Relaxed structures: K3TaNb2O9

Shear strain was applied to K3TaNb2O9 between [001] and [110]. The strain is the decrease of the right angle between them, in hundredths of a radian. Only the atoms relaxed in the strained cells.

K3TaNb2O9 (P4/mmm), +1.12% shear strain between [001] and [110], relaxed in PBEsol (VASP):
{"group": "C2/m", "cell": {"a": 5.639, "b": 5.639, "c": 11.963, "beta": 90.64}, "sites": [["K", "2c", 0, 0, 0.5], ["K", "4i", 0.0041, 0, 0.8329], ["Nb", "4i", 0.0177, 0.5, 0.6666], ["O", "2d", 0, 0.5, 0.5], ["O", "4e", 0.25, 0.25, 0], ["O", "4i", 0.0016, 0.5, 0.1669], ["O", "8j", 0.245, 0.2495, 0.6666], ["Ta", "2b", 0, 0.5, 0]]}

K3TaNb2O9 (P4/mmm), +2.25% shear strain between [001] and [110], relaxed in PBEsol (VASP):
{"group": "C2/m", "cell": {"a": 5.639, "b": 5.639, "c": 11.963, "beta": 91.29}, "sites": [["K", "2c", 0, 0, 0.5], ["K", "4i", 0.0001, 0, 0.8324], ["Nb", "4i", 0.0008, 0.5, 0.6665], ["O", "2d", 0, 0.5, 0.5], ["O", "4e", 0.25, 0.25, 0], ["O", "4i", 0.0003, 0.5, 0.1669], ["O", "8j", 0.2495, 0.2499, 0.6664], ["Ta", "2b", 0, 0.5, 0]]}

K3TaNb2O9 (P4/mmm), +3.38% shear strain between [001] and [110], relaxed in PBEsol (VASP):
{"group": "C2/m", "cell": {"a": 5.64, "b": 5.639, "c": 11.964, "beta": 91.94}, "sites": [["K", "2c", 0, 0, 0.5], ["K", "4i", 0.0001, 0, 0.8324], ["Nb", "4i", 0.0012, 0.5, 0.6666], ["O", "2d", 0, 0.5, 0.5], ["O", "4e", 0.25, 0.25, 0], ["O", "4i", 0.0004, 0.5, 0.1669], ["O", "8j", 0.2493, 0.2499, 0.6664], ["Ta", "2b", 0, 0.5, 0]]}
